Computed properties of Ni4Co8Pd3Pt (P3m1)

Ni4Co8Pd3Pt was built from FeCo2Pd (P3m1; itself made from Co by substitution) by replacing Fe by Ni, then replacing 25% of the Pd by Pt in an ordered pattern.

PBEsol: plane-wave DFT (our DFT code), gave the structure
HSE06: hybrid DFT (our DFT code), relaxed for itself
PET-OMat-S: machine-learned potential, relaxed for itself

Computing times, on virtual CPUs of a shared AMD EPYC server
Method | k-points | One run
PBEsol (our DFT code) | 7×7×4 | 2.8 min on 1 CPU
r2SCAN (VASP) | 7×7×4 | not given
HSE12s (our DFT code) | 7×7×4 | 4 min on 16 CPUs
HSE06 (our DFT code) | 7×7×4 | 3 min on 16 CPUs
PET-OMat-S | n/a | under 1 s on 1 CPU
One run is the wall time to compute the 16-atom cell from scratch, at fixed geometry with those k-points, plus any analysis of its bands, orbitals and charges, which differs between methods.

HSE06 tends to make a metal's bands too wide and its moments too large, so a GGA is often nearer to measurement. The density of states is a broadened average over interpolated bands, and can be 20% or more from the value at the Fermi level itself. The spins were started parallel, and another order may lie lower.

The crystal is trigonal, P3m1 (No. 156), with a = 5.140 Å, c = 8.184 Å. Its sites are Ni 3d (0.1660, 0.3320, 0.484), 1c (2/3, 1/3, 0.482); Co 3d (0.1664, 0.3328, 0.017), 1c (2/3, 1/3, 0.019), 3d (0.3329, 0.1665, 0.249), 1b (1/3, 2/3, 0.248); Pt 1a (0, 0, 0.751); Pd 3d (0.0001, 0.5000, 0.750).

Formation energy (eV/atom): PBEsol gives 0.062, PET-OMat-S gives 0.044
Spin moment per atom (μB): PBEsol gives 1.08, HSE06 gives 1.38
Volume per atom (Å³): PBEsol gives 11.70, PET-OMat-S gives 12.18
Bulk modulus (GPa): PBEsol gives 227, PET-OMat-S gives 189
Density of states within 0.4 eV of E_F (states/eV per atom): PBEsol gives 1.07, HSE06 gives 0.30
Shear modulus (GPa): PBEsol gives 98, PET-OMat-S gives 84

It has no band gap in PBEsol, and the states at the Fermi level are mainly Co d and Ni d. It has none in HSE12s or HSE06 either. The force field EAM disagrees on the shear modulus, giving 58 GPa.

At 0 K, PET-OMat-S finds no imaginary vibration in a supercell of 64 atoms. In PBEsol it is unstable against its elements.